Relaxed structures: FeTa2S6

One point defect at a time was put into FeTa2S6: S vacancy (site 2 of 3); Ta vacancy. The perfect cell has 27 atoms. Its lattice was held, and the atoms relaxed.

A neutral S vacancy (site 2 of 3) in FeTa2S6 (C2/m), 27-atom cell, spin-polarized, relaxed in r2SCAN+rVV10:
26
Lattice="-6.041 -4.9319 -0.1651 -6.041 4.9319 -0.1651 4.9324 0 -8.5789" pbc="T T T"
Fe -1.099 -1.816 -8.663
Fe -1.099 1.816 -8.663
Fe 4.865 0 -8.554
S 0.847 -1.685 -7.577
S 0.847 1.685 -7.577
S -8.203 0 -6.861
S -2.221 -1.587 -6.735
S -2.221 1.587 -6.735
Ta -0.48 -3.211 -6.199
Ta -0.387 0 -6.194
Ta -0.48 3.211 -6.199
S -4.908 0 -6.133
S -5.359 -3.278 -4.82
S -5.359 3.278 -4.82
S -7.772 -1.596 -4.163
S -7.772 1.596 -4.163
S -1.791 0 -4.013
Ta -6.84 0 -2.558
Ta -0.726 -1.626 -2.452
Ta -0.726 1.626 -2.452
S -10.987 0 -2.225
S -5.022 -1.602 -2.122
S -5.022 1.602 -2.122
S -8.004 -1.654 -1.178
S -8.004 1.654 -1.178
S -2.048 0 -1.149

A neutral S vacancy (site 2 of 3) in FeTa2S6 (C2/m), 27-atom cell, spin-polarized, relaxed in rVV10:
26
Lattice="-6.0311 -4.9574 -0.1689 -6.0311 4.9574 -0.1689 4.9227 0 -8.7172" pbc="T T T"
Fe -1.087 -2.064 -8.815
Fe -1.087 2.064 -8.815
Fe 4.698 0 -8.718
S 0.853 -1.712 -7.724
S 0.853 1.712 -7.724
S -8.189 0 -6.973
S -2.18 -1.605 -6.897
S -2.18 1.605 -6.897
Ta -6.461 -1.726 -6.438
Ta -6.461 1.726 -6.438
Ta -0.334 0 -6.291
S -4.825 0 -6.22
S -5.3 -3.297 -4.875
S -5.3 3.297 -4.875
S -7.786 -1.598 -4.241
S -7.786 1.598 -4.241
S -1.832 0 -4.106
Ta -6.846 0 -2.591
Ta -0.759 -1.641 -2.513
Ta -0.759 1.641 -2.513
S -10.998 0 -2.205
S -5.019 -1.623 -2.122
S -5.019 1.623 -2.122
S -7.982 -1.675 -1.17
S -2.139 0 -1.197
S -7.982 1.675 -1.17

A neutral Ta vacancy in FeTa2S6 (C2/m), 27-atom cell, spin-polarized, relaxed in r2SCAN+rVV10:
26
Lattice="-6.041 -4.9319 -0.1651 -6.041 4.9319 -0.1651 4.9324 0 -8.5789" pbc="T T T"
Fe -1.008 -1.644 -8.735
S -5.195 -0.008 -7.841
S 0.846 1.652 -7.676
S 0.874 -1.644 -7.404
S -2.14 1.712 -6.863
S -2.14 4.864 -6.863
S -2.193 -1.644 -6.829
Ta -6.335 -1.644 -6.419
Ta -6.516 1.571 -6.45
Ta -0.475 0.073 -6.285
S -5.287 0.098 -4.922
S 0.754 1.546 -4.757
S -1.845 -3.263 -4.164
S -7.744 -1.644 -4.245
S -1.845 -0.024 -4.164
S -0.576 -1.644 -3.846
Ta -6.625 0.037 -2.68
Ta -0.585 1.607 -2.515
S -4.835 -4.807 -2.14
S -4.88 -1.644 -2.128
S -4.835 1.519 -2.14
S -7.822 -1.644 -1.313
S -7.924 1.47 -1.243
S -1.883 0.174 -1.078
Fe -5.992 -4.714 -0.291
Fe -5.992 1.426 -0.291

A neutral Ta vacancy in FeTa2S6 (C2/m), 27-atom cell, spin-polarized, relaxed in rVV10:
26
Lattice="-6.0311 -4.9574 -0.1689 -6.0311 4.9574 -0.1689 4.9227 0 -8.7172" pbc="T T T"
S -5.173 -0.006 -7.975
S 0.859 1.659 -7.806
S 0.895 -1.652 -7.525
S -2.217 -1.652 -6.951
S -2.157 1.727 -6.992
S -2.157 4.882 -6.992
Ta -6.509 1.577 -6.566
Ta -6.322 -1.652 -6.528
Ta -0.478 0.075 -6.397
S -5.254 0.113 -5.004
S 0.777 1.54 -4.835
S -7.74 -1.652 -4.304
S -1.869 -3.292 -4.233
S -1.869 -0.013 -4.233
S -0.573 -1.652 -3.926
Ta -6.61 0.043 -2.715
Ta -0.578 1.609 -2.546
S -4.81 -4.855 -2.152
S -4.81 1.55 -2.152
S -4.835 -1.652 -2.147
S -7.839 -1.652 -1.327
S -7.929 1.492 -1.26
S -1.898 0.161 -1.091
Fe -5.985 -4.765 -0.299
Fe -5.985 1.46 -0.299
Fe -5.931 -1.652 -0.166
